Relaxed structures: YbNiC2

Films of YbNiC2 with (010) faces were cut to different thicknesses. Each has the bulk's composition, and bare surfaces. The in-plane lattice was held at the bulk's, and all atoms relaxed.

YbNiC2 (Amm2), spin-polarized, relaxed in r2SCAN (VASP):
{"group": "Amm2", "cell": {"a": 3.533, "b": 4.494, "c": 5.968}, "sites": [["C", "4e", 0.5, 0.1475, 0.6909], ["Ni", "2b", 0.5, 0, 0.3805], ["Yb", "2a", 0, 0, 0.0013]]}

The (010) surface of YbNiC2 (Amm2), 4.5 Å film, spin-polarized, relaxed in PBEsol (our DFT code) (doubtful):
8
Lattice="5.9192 0 0 0 3.495 0 0 0 16.5729" pbc="T T F"
C 4.758 1.748 6.716
Yb 3.095 0 7.122
Ni 0.647 1.748 7.114
C 4.738 1.748 8.053
C 1.779 1.748 8.52
Yb 0.135 0 9.451
Ni 3.607 1.748 9.459
C 1.799 1.748 9.857

The (010) surface of YbNiC2 (Amm2), 4.5 Å film, spin-polarized, relaxed in r2SCAN (VASP):
8
Lattice="5.968 0 0 0 3.5339 0 0 0 16.5729" pbc="T T F"
C 4.835 1.767 6.671
Yb 3.085 0 7.148
Ni 0.675 1.767 7.174
C 4.753 1.767 7.977
C 1.769 1.767 8.596
Yb 0.101 0 9.425
Ni 3.659 1.767 9.399
C 1.851 1.767 9.902
